Relaxed structures: CoNiCuAl3

Biaxial strain was applied to CoNiCuAl3 in the (11-20) plane. Positive strain is tensile. The atoms and the rest of the lattice relaxed, so that the only stress is the imposed one.

CoNiCuAl3 (P3m1), relaxed in r2SCAN:
{"group": "P3m1", "cell": {"a": 4.061, "c": 5.018}, "sites": [["Al", "1a", 0, 0, 0.3376], ["Al", "1b", "1/3", "2/3", 0.9965], ["Al", "1c", "2/3", "1/3", 0.666], ["Co", "1a", 0, 0, 0.8301], ["Cu", "1c", "2/3", "1/3", 0.1572], ["Ni", "1b", "1/3", "2/3", 0.5126]]}

CoNiCuAl3 (P3m1), relaxed in r2SCAN+rVV10:
{"group": "P3m1", "cell": {"a": 4.052, "c": 5.006}, "sites": [["Al", "1a", 0, 0, 0.3375], ["Al", "1b", "1/3", "2/3", 0.9967], ["Al", "1c", "2/3", "1/3", 0.666], ["Co", "1a", 0, 0, 0.8302], ["Cu", "1c", "2/3", "1/3", 0.1573], ["Ni", "1b", "1/3", "2/3", 0.5123]]}

CoNiCuAl3 (P3m1), -1.6% biaxial strain in the (11-20) plane, relaxed in r2SCAN:
{"group": "Cm", "cell": {"a": 6.921, "b": 4.101, "c": 4.938, "beta": 90.0}, "sites": [["Al", "2a", 0.1672, 0.5, 0.3369], ["Al", "2a", 0.3335, 0, 0.6661], ["Al", "2a", 0.4992, 0.5, 0.9972], ["Co", "2a", 0.1662, 0.5, 0.8304], ["Cu", "2a", 0.3331, 0, 0.1583], ["Ni", "2a", 0.0007, 0, 0.5111]]}

CoNiCuAl3 (P3m1), -1.6% biaxial strain in the (11-20) plane, relaxed in PBEsol:
{"group": "Cm", "cell": {"a": 6.917, "b": 4.101, "c": 4.936, "beta": 90.0}, "sites": [["Al", "2a", 0.1672, 0.5, 0.3373], ["Al", "2a", 0.3336, 0, 0.6661], ["Al", "2a", 0.4992, 0.5, 0.9968], ["Co", "2a", 0.1661, 0.5, 0.8312], ["Cu", "2a", 0.3331, 0, 0.1586], ["Ni", "2a", 0.0008, 0, 0.5101]]}

CoNiCuAl3 (P3m1), -0.8% biaxial strain in the (11-20) plane, relaxed in r2SCAN:
{"group": "Cm", "cell": {"a": 6.977, "b": 4.081, "c": 4.978, "beta": 90.0}, "sites": [["Al", "2a", 0.167, 0.5, 0.3372], ["Al", "2a", 0.3334, 0, 0.666], ["Al", "2a", 0.4996, 0.5, 0.9969], ["Co", "2a", 0.1664, 0.5, 0.8302], ["Cu", "2a", 0.3332, 0, 0.1577], ["Ni", "2a", 0.0003, 0, 0.5119]]}

CoNiCuAl3 (P3m1), -0.8% biaxial strain in the (11-20) plane, relaxed in PBEsol:
{"group": "Cm", "cell": {"a": 6.974, "b": 4.08, "c": 4.976, "beta": 90.0}, "sites": [["Al", "2a", 0.167, 0.5, 0.3376], ["Al", "2a", 0.3334, 0, 0.666], ["Al", "2a", 0.4996, 0.5, 0.9965], ["Co", "2a", 0.1664, 0.5, 0.831], ["Cu", "2a", 0.3332, 0, 0.158], ["Ni", "2a", 0.0004, 0, 0.5109]]}

CoNiCuAl3 (P3m1), +0.8% biaxial strain in the (11-20) plane, relaxed in r2SCAN:
{"group": "Cm", "cell": {"a": 7.09, "b": 4.041, "c": 5.058, "beta": 90.0}, "sites": [["Al", "2a", 0.1668, 0.5, 0.334], ["Al", "2a", 0.3336, 0, 0.662], ["Al", "2a", 0.4996, 0.5, 0.004], ["Co", "2a", 0.3331, 0, 0.17], ["Cu", "2a", 0.1666, 0.5, 0.8434], ["Ni", "2a", 0.0003, 0, 0.4868]]}

CoNiCuAl3 (P3m1), +0.8% biaxial strain in the (11-20) plane, relaxed in PBEsol:
{"group": "Cm", "cell": {"a": 7.086, "b": 4.038, "c": 5.056, "beta": 90.0}, "sites": [["Al", "2a", 0.1668, 0.5, 0.334], ["Al", "2a", 0.3336, 0, 0.6617], ["Al", "2a", 0.4996, 0.5, 0.0043], ["Co", "2a", 0.333, 0, 0.1692], ["Cu", "2a", 0.1666, 0.5, 0.8431], ["Ni", "2a", 0.0003, 0, 0.4876]]}

CoNiCuAl3 (P3m1), +1.6% biaxial strain in the (11-20) plane, relaxed in r2SCAN:
{"group": "Cm", "cell": {"a": 7.146, "b": 4.02, "c": 5.098, "beta": 90.0}, "sites": [["Al", "2a", 0.1668, 0.5, 0.3339], ["Al", "2a", 0.334, 0, 0.6615], ["Al", "2a", 0.4992, 0.5, 0.0045], ["Co", "2a", 0.3328, 0, 0.1701], ["Cu", "2a", 0.1666, 0.5, 0.8439], ["Ni", "2a", 0.0006, 0, 0.4861]]}

CoNiCuAl3 (P3m1), +1.6% biaxial strain in the (11-20) plane, relaxed in PBEsol:
{"group": "Cm", "cell": {"a": 7.142, "b": 4.016, "c": 5.096, "beta": 90.0}, "sites": [["Al", "2a", 0.1669, 0.5, 0.3339], ["Al", "2a", 0.334, 0, 0.6613], ["Al", "2a", 0.4992, 0.5, 0.0049], ["Co", "2a", 0.3327, 0, 0.1693], ["Cu", "2a", 0.1667, 0.5, 0.8436], ["Ni", "2a", 0.0006, 0, 0.4869]]}

CoNiCuAl3 (P3m1), +1.6% biaxial strain in the (11-20) plane, relaxed in r2SCAN+rVV10:
{"group": "Cm", "cell": {"a": 7.131, "b": 4.012, "c": 5.087, "beta": 90.0}, "sites": [["Al", "2a", 0.1668, 0.5, 0.3339], ["Al", "2a", 0.334, 0, 0.6617], ["Al", "2a", 0.4992, 0.5, 0.0043], ["Co", "2a", 0.3328, 0, 0.17], ["Cu", "2a", 0.1666, 0.5, 0.8437], ["Ni", "2a", 0.0006, 0, 0.4864]]}

CoNiCuAl3 (P3m1), +1.6% biaxial strain in the (11-20) plane, other dimensions held, relaxed in r2SCAN:
{"group": "Cm", "cell": {"a": 7.146, "b": 4.061, "c": 5.098, "beta": 90.0}, "sites": [["Al", "2a", 0.1668, 0.5, 0.334], ["Al", "2a", 0.3337, 0, 0.6615], ["Al", "2a", 0.4995, 0.5, 0.0044], ["Co", "2a", 0.333, 0, 0.17], ["Cu", "2a", 0.1666, 0.5, 0.844], ["Ni", "2a", 0.0004, 0, 0.486]]}

CoNiCuAl3 (P3m1), +1.6% biaxial strain in the (11-20) plane, other dimensions held, relaxed in PBEsol:
{"group": "Cm", "cell": {"a": 7.142, "b": 4.059, "c": 5.096, "beta": 90.0}, "sites": [["Al", "2a", 0.1668, 0.5, 0.334], ["Al", "2a", 0.3337, 0, 0.6613], ["Al", "2a", 0.4995, 0.5, 0.0048], ["Co", "2a", 0.3329, 0, 0.1692], ["Cu", "2a", 0.1667, 0.5, 0.8438], ["Ni", "2a", 0.0004, 0, 0.4868]]}
